Crystal record: Mg2Cd4HgSe7 (R3m)

This crystal was modelled from Mg2Cd4ZnSe7 (R3m; itself made from CdSe by substitution) by replacing Zn by Hg.

How was it computed?
VASP relaxed the cell in PBEsol, with PBE PAW potentials (Mg, Se, Cd, Hg), a 450 eV cutoff, Gaussian smearing of 0.02 eV. That geometry also served for r2SCAN (VASP). A copy was also relaxed with the machine-learned potential PET-MAD-S 1.6.

Computing times, on virtual CPUs of a shared server
Method | k-points | One run
PBEsol (VASP) | 7×7×7 | 2.9 min on 4 CPUs
r2SCAN (VASP) | 7×7×7 | 34 min on 8 CPUs
PET-MAD-S 1.6 | n/a | under 1 s on 1 CPU
One run is the wall time to compute the 14-atom cell from scratch, at fixed geometry with those k-points, plus any analysis of its bands, orbitals and charges, which differs between methods.

Spin-orbit coupling is left out of the properties listed below, though the crystal holds Hg.

Where are the atoms?
Trigonal, R3m (No. 160, hexagonal axes), with a = 4.288 Å, c = 73.200 Å
Mg 3a (0, 0, 0.9990), 3a (0, 0, 0.5717)
Hg 3a (0, 0, 0.1434)
Se 3a (0, 0, 0.3220), 3a (0, 0, 0.6069), 3a (0, 0, 0.8946), 3a (0, 0, 0.1796), 3a (0, 0, 0.4640), 3a (0, 0, 0.7491), 3a (0, 0, 0.0342)
Cd 3a (0, 0, 0.2859), 3a (0, 0, 0.8585), 3a (0, 0, 0.4280), 3a (0, 0, 0.7131)

What does the calculation predict?
Property | Method and value
Band gap (eV) | PBEsol gives 0.31, r2SCAN gives 0.78
Formation energy (eV/atom) | PBEsol gives −0.692, PET-MAD-S 1.6 gives −0.891
Volume per atom (Å³) | PBEsol gives 27.75, PET-MAD-S 1.6 gives 28.24
Bulk modulus (GPa) | PET-MAD-S 1.6 gives 48
Harmonic-mean electron mass (m_e) | PBEsol gives 0.052

In PBEsol the gap is direct; the valence edge is mainly Se p; the conduction edge is mainly Se s, Cd s and Hg s. Local-orbital PBE+D3 in the program CP2K has no result, as it failed a test of convergence.

What is known of its stability?
At 0 K, PET-MAD-S 1.6 finds no imaginary vibration in a supercell of 56 atoms.